Relaxed structures: Si7C9

Hydrostatic pressure was applied to Si7C9. The atoms and the lattice relaxed at each pressure.

Si7C9 (Pmm2), unstable to distortion according to a learned potential, relaxed in rVV10:
{"group": "Pmm2", "cell": {"a": 6.165, "b": 6.724, "c": 5.379}, "sites": [["C", "1a", 0, 0, 0.0302], ["C", "1c", 0.5, 0, 0.5586], ["C", "1d", 0.5, 0.5, 0.3694], ["C", "2e", 0.2288, 0, 0.1563], ["C", "2e", 0.276, 0, 0.433], ["C", "2f", 0.2656, 0.5, 0.8767], ["Si", "1a", 0, 0, 0.6419], ["Si", "1b", 0, 0.5, 0.3638], ["Si", "1b", 0, 0.5, 0.9794], ["Si", "1c", 0.5, 0, 0.9497], ["Si", "1d", 0.5, 0.5, 0.0532], ["Si", "2f", 0.2834, 0.5, 0.561]]}

Si7C9 (Pmm2), at 0.5 GPa, relaxed in r2SCAN+rVV10:
{"group": "Pmm2", "cell": {"a": 6.126, "b": 6.409, "c": 5.334}, "sites": [["C", "1a", 0, 0, 0.0279], ["C", "1c", 0.5, 0, 0.56], ["C", "1d", 0.5, 0.5, 0.3697], ["C", "2e", 0.2302, 0, 0.1553], ["C", "2e", 0.2759, 0, 0.4327], ["C", "2f", 0.2657, 0.5, 0.8777], ["Si", "1a", 0, 0, 0.6398], ["Si", "1b", 0, 0.5, 0.3649], ["Si", "1b", 0, 0.5, 0.9785], ["Si", "1c", 0.5, 0, 0.9496], ["Si", "1d", 0.5, 0.5, 0.0538], ["Si", "2f", 0.2843, 0.5, 0.5621]]}

Si7C9 (Pmm2), at 0.5 GPa, relaxed in rVV10:
{"group": "Pmm2", "cell": {"a": 6.162, "b": 6.635, "c": 5.375}, "sites": [["C", "1a", 0, 0, 0.0305], ["C", "1c", 0.5, 0, 0.5589], ["C", "1d", 0.5, 0.5, 0.3692], ["C", "2e", 0.229, 0, 0.1566], ["C", "2e", 0.2761, 0, 0.433], ["C", "2f", 0.2656, 0.5, 0.8765], ["Si", "1a", 0, 0, 0.6418], ["Si", "1b", 0, 0.5, 0.3637], ["Si", "1b", 0, 0.5, 0.9791], ["Si", "1c", 0.5, 0, 0.95], ["Si", "1d", 0.5, 0.5, 0.053], ["Si", "2f", 0.2836, 0.5, 0.5609]]}

Si7C9 (Pmm2), at 1 GPa, relaxed in r2SCAN+rVV10:
{"group": "Pmm2", "cell": {"a": 6.123, "b": 6.339, "c": 5.331}, "sites": [["C", "1a", 0, 0, 0.0283], ["C", "1c", 0.5, 0, 0.5603], ["C", "1d", 0.5, 0.5, 0.3694], ["C", "2e", 0.2303, 0, 0.1557], ["C", "2e", 0.2761, 0, 0.433], ["C", "2f", 0.2657, 0.5, 0.8774], ["Si", "1a", 0, 0, 0.6398], ["Si", "1b", 0, 0.5, 0.3648], ["Si", "1b", 0, 0.5, 0.9781], ["Si", "1c", 0.5, 0, 0.95], ["Si", "1d", 0.5, 0.5, 0.0535], ["Si", "2f", 0.2845, 0.5, 0.5619]]}

Si7C9 (Pmm2), at 1 GPa, relaxed in rVV10:
{"group": "Pmm2", "cell": {"a": 6.158, "b": 6.556, "c": 5.371}, "sites": [["C", "1a", 0, 0, 0.0311], ["C", "1c", 0.5, 0, 0.5594], ["C", "1d", 0.5, 0.5, 0.3686], ["C", "2e", 0.2291, 0, 0.1572], ["C", "2e", 0.2762, 0, 0.4335], ["C", "2f", 0.2656, 0.5, 0.876], ["Si", "1a", 0, 0, 0.6421], ["Si", "1b", 0, 0.5, 0.3633], ["Si", "1b", 0, 0.5, 0.9784], ["Si", "1c", 0.5, 0, 0.9506], ["Si", "1d", 0.5, 0.5, 0.0525], ["Si", "2f", 0.2837, 0.5, 0.5604]]}

Si7C9 (Pmm2), at 1.5 GPa, relaxed in r2SCAN+rVV10:
{"group": "Pmm2", "cell": {"a": 6.12, "b": 6.277, "c": 5.328}, "sites": [["C", "1a", 0, 0, 0.0288], ["C", "1c", 0.5, 0, 0.5608], ["C", "1d", 0.5, 0.5, 0.3689], ["C", "2e", 0.2304, 0, 0.1562], ["C", "2e", 0.2762, 0, 0.4333], ["C", "2f", 0.2657, 0.5, 0.877], ["Si", "1a", 0, 0, 0.6399], ["Si", "1b", 0, 0.5, 0.3646], ["Si", "1b", 0, 0.5, 0.9776], ["Si", "1c", 0.5, 0, 0.9504], ["Si", "1d", 0.5, 0.5, 0.0531], ["Si", "2f", 0.2846, 0.5, 0.5615]]}

Si7C9 (Pmm2), at 1.5 GPa, relaxed in rVV10:
{"group": "Pmm2", "cell": {"a": 6.154, "b": 6.485, "c": 5.367}, "sites": [["C", "1a", 0, 0, 0.0317], ["C", "1c", 0.5, 0, 0.56], ["C", "1d", 0.5, 0.5, 0.368], ["C", "2e", 0.2292, 0, 0.1577], ["C", "2e", 0.2763, 0, 0.434], ["C", "2f", 0.2656, 0.5, 0.8755], ["Si", "1a", 0, 0, 0.6424], ["Si", "1b", 0, 0.5, 0.3629], ["Si", "1b", 0, 0.5, 0.9778], ["Si", "1c", 0.5, 0, 0.9511], ["Si", "1d", 0.5, 0.5, 0.052], ["Si", "2f", 0.2838, 0.5, 0.5599]]}

Si7C9 (Pmm2), at 2 GPa, relaxed in r2SCAN+rVV10:
{"group": "Pmm2", "cell": {"a": 6.117, "b": 6.217, "c": 5.325}, "sites": [["C", "1a", 0, 0, 0.0286], ["C", "1c", 0.5, 0, 0.5606], ["C", "1d", 0.5, 0.5, 0.3691], ["C", "2e", 0.2306, 0, 0.156], ["C", "2e", 0.2763, 0, 0.433], ["C", "2f", 0.2657, 0.5, 0.8772], ["Si", "1a", 0, 0, 0.6393], ["Si", "1b", 0, 0.5, 0.365], ["Si", "1b", 0, 0.5, 0.9778], ["Si", "1c", 0.5, 0, 0.9503], ["Si", "1d", 0.5, 0.5, 0.0534], ["Si", "2f", 0.2847, 0.5, 0.5618]]}

Si7C9 (Pmm2), at 2 GPa, relaxed in rVV10:
{"group": "Pmm2", "cell": {"a": 6.151, "b": 6.421, "c": 5.364}, "sites": [["C", "1a", 0, 0, 0.0319], ["C", "1c", 0.5, 0, 0.5603], ["C", "1d", 0.5, 0.5, 0.3678], ["C", "2e", 0.2294, 0, 0.158], ["C", "2e", 0.2764, 0, 0.4341], ["C", "2f", 0.2656, 0.5, 0.8753], ["Si", "1a", 0, 0, 0.6424], ["Si", "1b", 0, 0.5, 0.3628], ["Si", "1b", 0, 0.5, 0.9775], ["Si", "1c", 0.5, 0, 0.9513], ["Si", "1d", 0.5, 0.5, 0.0518], ["Si", "2f", 0.2839, 0.5, 0.5598]]}
